Relaxed structures: HfSSe

Sheets with different numbers of (100) layers were taken from layered HfSSe, stacked as in the bulk. Indices refer to the conventional cell of the ordered crystal (C2/m). On the hexagonal axes of the simpler crystal in which S and Se aren't told apart, (100) is of the type {0001}. Each sheet stands free in vacuum, and its atoms and in-plane lattice relaxed.

HfSSe (C2/m), relaxed in r2SCAN+D3(BJ) (VASP):
{"group": "C2/m", "cell": {"a": 13.603, "b": 3.685, "c": 6.368, "beta": 116.93}, "sites": [["Hf", "4i", 0.2497, 0.5, 0.7544], ["S", "4i", 0.1342, 0, 0.8024], ["Se", "4i", 0.1196, 0.5, 0.2922]]}

HfSSe (C2/m), relaxed in LDA (VASP):
{"group": "C2/m", "cell": {"a": 13.216, "b": 3.616, "c": 6.246, "beta": 117.32}, "sites": [["Hf", "4i", 0.2492, 0.5, 0.7539], ["S", "4i", 0.1292, 0, 0.7973], ["Se", "4i", 0.1141, 0.5, 0.286]]}

A sheet of HfSSe (C2/m), 1 layer, relaxed in r2SCAN+D3(BJ) (VASP):
6
Lattice="6.38 0 0 0 3.6915 0 0 0 16.2207" pbc="T T F"
Se 5.258 1.846 6.525
S 2.089 0 6.71
Hf 6.359 0 8.117
Hf 3.112 1.846 8.104
S 1.001 1.846 9.511
Se 4.213 0 9.696

A sheet of HfSSe (C2/m), 1 layer, relaxed in PBE+D3(BJ) (GPAW):
6
Lattice="6.3489 0 0 0 3.676 0 0 0 16.2207" pbc="T T F"
Se 5.234 1.838 6.493
S 2.079 0 6.682
Hf 6.325 0 8.12
Hf 3.1 1.838 8.101
S 0.997 1.838 9.538
Se 4.191 0 9.728

A sheet of HfSSe (C2/m), 2 layers, relaxed in r2SCAN+D3(BJ) (VASP):
12
Lattice="6.3739 0 0 0 3.688 0 0 0 22.1741" pbc="T T F"
Se 5.252 1.844 6.454
S 2.086 0 6.639
Hf 6.352 0 8.046
Hf 3.107 1.844 8.036
S 0.997 1.844 9.444
Se 4.209 0 9.623
Se 1.967 0 12.551
S 5.178 1.844 12.73
Hf 6.197 0 14.128
Hf 3.069 1.844 14.138
S 4.089 0 15.535
Se 0.924 1.844 15.72

A sheet of HfSSe (C2/m), 2 layers, relaxed in PBE+D3(BJ) (GPAW):
12
Lattice="6.338 0 0 0 3.6695 0 0 0 22.1741" pbc="T T F"
Se 5.222 1.835 6.476
S 2.073 0 6.664
Hf 6.313 0 8.104
Hf 3.091 1.835 8.087
S 0.991 1.835 9.528
Se 4.183 0 9.708
Se 1.958 0 12.466
S 5.15 1.835 12.646
Hf 6.166 0 14.071
Hf 3.05 1.835 14.087
S 4.068 0 15.51
Se 0.919 1.835 15.699

A sheet of HfSSe (C2/m), 3 layers, relaxed in r2SCAN+D3(BJ) (VASP):
18
Lattice="6.3715 0 0 0 3.6865 0 0 0 28.1275" pbc="T T F"
Se 5.248 1.843 6.384
S 2.084 0 6.569
Hf 6.349 0 7.976
Hf 3.105 1.843 7.966
S 0.996 1.843 9.375
Se 4.206 0 9.554
Se 1.964 0 12.482
S 5.175 1.843 12.66
Hf 6.193 0 14.06
Hf 3.068 1.843 14.067
S 4.085 0 15.468
Se 0.925 1.843 15.646
Se 5.054 1.843 18.574
S 1.893 0 18.752
Hf 6.156 0 20.162
Hf 2.912 1.843 20.151
S 0.805 1.843 21.559
Se 4.012 0 21.744

A sheet of HfSSe (C2/m), 3 layers, relaxed in PBE+D3(BJ) (GPAW):
18
Lattice="6.3342 0 0 0 3.6673 0 0 0 28.1275" pbc="T T F"
Se 5.216 1.834 6.476
S 2.069 0 6.665
Hf 6.306 0 8.105
Hf 3.086 1.834 8.088
S 0.987 1.834 9.53
Se 4.178 0 9.71
Se 1.954 0 12.451
S 5.145 1.834 12.631
Hf 6.159 0 14.057
Hf 3.048 1.834 14.07
S 4.061 0 15.497
Se 0.918 1.834 15.676
Se 5.028 1.834 18.418
S 1.885 0 18.598
Hf 6.12 0 20.04
Hf 2.9 1.834 20.023
S 0.803 1.834 21.463
Se 3.99 0 21.652

A sheet of HfSSe (C2/m), 3 layers, relaxed in LDA (VASP):
18
Lattice="6.2498 0 0 0 3.6193 0 0 0 28.1275" pbc="T T F"
Se 5.147 1.81 6.589
S 2.044 0 6.775
Hf 6.226 0 8.193
Hf 3.045 1.81 8.175
S 0.975 1.81 9.601
Se 4.123 0 9.78
Se 1.929 0 12.468
S 5.076 1.81 12.646
Hf 6.075 0 14.055
Hf 3.009 1.81 14.073
S 4.008 0 15.482
Se 0.905 1.81 15.659
Se 4.96 1.81 18.347
S 1.859 0 18.526
Hf 2.858 1.81 19.934
Hf 6.038 0 19.953
S 0.79 1.81 21.352
Se 3.937 0 21.539
